Relaxed structures: V2CoAl

One point defect at a time was put into V2CoAl: V-on-Al antisite; V vacancy (next to 4 Al, 2 Co and 8 V). The perfect cell has 32 atoms. Its lattice was held, and the atoms relaxed.

V2CoAl (I4/mmm), spin-polarized, relaxed in r2SCAN:
{"group": "I4/mmm", "cell": {"a": 4.059, "c": 12.259}, "sites": [["Al", "4e", 0, 0, 0.3597], ["Co", "4d", 0, 0.5, 0.25], ["V", "4c", 0, 0.5, 0], ["V", "4e", 0, 0, 0.1284]]}

V2CoAl (I4/mmm), spin-polarized, relaxed in r2SCAN+rVV10:
{"group": "I4/mmm", "cell": {"a": 4.05, "c": 12.23}, "sites": [["Al", "4e", 0, 0, 0.3598], ["Co", "4d", 0, 0.5, 0.25], ["V", "4c", 0, 0.5, 0], ["V", "4e", 0, 0, 0.1284]]}

A neutral V-on-Al antisite in V2CoAl (I4/mmm), 32-atom cell, spin-polarized, relaxed in r2SCAN:
{"group": "I4mm", "cell": {"a": 5.74, "c": 24.519}, "sites": [["Al", "2a", 0, 0, 0.067], ["Al", "2a", 0, 0, 0.4276], ["Al", "2a", 0, 0, 0.5708], ["Al", "4b", 0, 0.5, 0.1796], ["Al", "4b", 0, 0.5, 0.3201], ["Co", "8c", 0.2423, 0.2423, 0.8768], ["Co", "8c", 0.2482, 0.2482, 0.1248], ["V", "2a", 0, 0, 0.185], ["V", "2a", 0, 0, 0.3128], ["V", "2a", 0, 0, 0.6855], ["V", "2a", 0, 0, 0.8132], ["V", "2a", 0, 0, 0.9366], ["V", "4b", 0, 0.5, 0.0637], ["V", "4b", 0, 0.5, 0.4357], ["V", "8c", 0.2448, 0.2448, 0.4995], ["V", "8c", 0.2494, 0.2494, 0.2498]]}

A neutral V-on-Al antisite in V2CoAl (I4/mmm), 32-atom cell, spin-polarized, relaxed in PBEsol:
{"group": "I4mm", "cell": {"a": 5.687, "c": 24.366}, "sites": [["Al", "2a", 0, 0, 0.0672], ["Al", "2a", 0, 0, 0.4274], ["Al", "2a", 0, 0, 0.5706], ["Al", "4b", 0, 0.5, 0.1796], ["Al", "4b", 0, 0.5, 0.3202], ["Co", "8c", 0.2408, 0.2408, 0.8769], ["Co", "8c", 0.248, 0.248, 0.1246], ["V", "2a", 0, 0, 0.1864], ["V", "2a", 0, 0, 0.3121], ["V", "2a", 0, 0, 0.6867], ["V", "2a", 0, 0, 0.812], ["V", "2a", 0, 0, 0.9365], ["V", "4b", 0, 0.5, 0.0626], ["V", "4b", 0, 0.5, 0.4364], ["V", "8c", 0.2454, 0.2454, 0.4994], ["V", "8c", 0.2492, 0.2492, 0.2499]]}

A neutral V-on-Al antisite in V2CoAl (I4/mmm), 32-atom cell, spin-polarized, relaxed in r2SCAN+rVV10:
{"group": "I4mm", "cell": {"a": 5.727, "c": 24.46}, "sites": [["Al", "2a", 0, 0, 0.0669], ["Al", "2a", 0, 0, 0.4276], ["Al", "2a", 0, 0, 0.5708], ["Al", "4b", 0, 0.5, 0.1796], ["Al", "4b", 0, 0.5, 0.3201], ["Co", "8c", 0.2423, 0.2423, 0.8768], ["Co", "8c", 0.2482, 0.2482, 0.1248], ["V", "2a", 0, 0, 0.185], ["V", "2a", 0, 0, 0.3129], ["V", "2a", 0, 0, 0.6855], ["V", "2a", 0, 0, 0.8132], ["V", "2a", 0, 0, 0.9366], ["V", "4b", 0, 0.5, 0.0637], ["V", "4b", 0, 0.5, 0.4356], ["V", "8c", 0.2447, 0.2447, 0.4995], ["V", "8c", 0.2494, 0.2494, 0.2498]]}

A neutral V vacancy (next to 4 Al, 2 Co and 8 V) in V2CoAl (I4/mmm), 32-atom cell, spin-polarized, relaxed in r2SCAN (doubtful):
{"group": "Fmmm", "cell": {"a": 8.118, "b": 8.118, "c": 24.519}, "sites": [["Al", "16m", 0, 0.2457, 0.4313], ["Al", "16n", 0.2492, 0, 0.1797], ["Co", "8i", 0, 0, 0.1235], ["Co", "8i", 0, 0, 0.3734], ["Co", "16j", 0.25, 0.25, 0.1244], ["V", "4a", 0, 0, 0], ["V", "8e", 0.25, 0.25, 0], ["V", "8f", 0.25, 0.25, 0.25], ["V", "8i", 0, 0, 0.2499], ["V", "16m", 0, 0.2498, 0.1853], ["V", "16n", 0.247, 0, 0.4362]]}

A neutral V vacancy (next to 4 Al, 2 Co and 8 V) in V2CoAl (I4/mmm), 32-atom cell, spin-polarized, relaxed in PBEsol:
{"group": "Fmmm", "cell": {"a": 8.043, "b": 8.043, "c": 24.366}, "sites": [["Al", "16m", 0, 0.2436, 0.4318], ["Al", "16n", 0.2489, 0, 0.1794], ["Co", "8i", 0, 0, 0.1226], ["Co", "8i", 0, 0, 0.3737], ["Co", "16j", 0.25, 0.25, 0.1236], ["V", "4a", 0, 0, 0], ["V", "8e", 0.25, 0.25, 0], ["V", "8f", 0.25, 0.25, 0.25], ["V", "8i", 0, 0, 0.2499], ["V", "16m", 0, 0.25, 0.3135], ["V", "16n", 0.2491, 0, 0.4381]]}

A neutral V vacancy (next to 4 Al, 2 Co and 8 V) in V2CoAl (I4/mmm), 32-atom cell, spin-polarized, relaxed in r2SCAN+rVV10 (doubtful):
{"group": "Fmmm", "cell": {"a": 8.099, "b": 8.099, "c": 24.46}, "sites": [["Al", "16m", 0, 0.2455, 0.4314], ["Al", "16n", 0.2492, 0, 0.1797], ["Co", "8i", 0, 0, 0.1234], ["Co", "8i", 0, 0, 0.3734], ["Co", "16j", 0.25, 0.25, 0.1243], ["V", "4a", 0, 0, 0], ["V", "8e", 0.25, 0.25, 0], ["V", "8f", 0.25, 0.25, 0.25], ["V", "8i", 0, 0, 0.2499], ["V", "16m", 0, 0.2498, 0.1853], ["V", "16n", 0.2469, 0, 0.4363]]}
